Relaxed structures: CdAl2S4

Biaxial strain was applied to CdAl2S4 in the (110) plane. Positive strain is tensile. The atoms and the rest of the lattice relaxed, so that the only stress is the imposed one.

CdAl2S4 (I-4), -1% biaxial strain in the (110) plane, relaxed in PBEsol (GPAW):
{"group": "C2", "cell": {"a": 7.723, "b": 10.065, "c": 5.503, "beta": 134.47}, "sites": [["Al", "2a", 0, 0.5002, 0], ["Al", "2b", 0, 0.7506, 0.5], ["Cd", "2a", 0, 0.002, 0], ["S", "4c", 0.2311, 0.6364, 0.4597], ["S", "4c", 0.2318, 0.3622, 0.0017]]}

CdAl2S4 (I-4), +1% biaxial strain in the (110) plane, relaxed in PBEsol (GPAW):
{"group": "C2", "cell": {"a": 7.751, "b": 10.268, "c": 5.521, "beta": 134.48}, "sites": [["Al", "2a", 0, 0.4998, 0], ["Al", "2b", 0, 0.2495, 0.5], ["Cd", "2a", 0, 0.9981, 0], ["S", "4c", 0.2278, 0.3655, 0.4593], ["S", "4c", 0.2345, 0.6358, 0.0076]]}

CdAl2S4 (I-4), +2% biaxial strain in the (110) plane, relaxed in PBEsol (GPAW):
{"group": "C2", "cell": {"a": 7.706, "b": 10.37, "c": 5.528, "beta": 133.97}, "sites": [["Al", "2a", 0, 0.4996, 0], ["Al", "2b", 0, 0.2491, 0.5], ["Cd", "2a", 0, 0.9964, 0], ["S", "4c", 0.2265, 0.3671, 0.4581], ["S", "4c", 0.2375, 0.6354, 0.0128]]}

CdAl2S4 (I-4), +2% biaxial strain in the (110) plane, other dimensions held, relaxed in PBEsol (GPAW):
{"group": "C2", "cell": {"a": 7.801, "b": 10.37, "c": 5.571, "beta": 134.43}, "sites": [["Al", "2a", 0, 0.5004, 0], ["Al", "2b", 0, 0.2505, 0.5], ["Cd", "2a", 0, 0.0019, 0], ["S", "4c", 0.2231, 0.3658, 0.9852], ["S", "4c", 0.2345, 0.6327, 0.459]]}
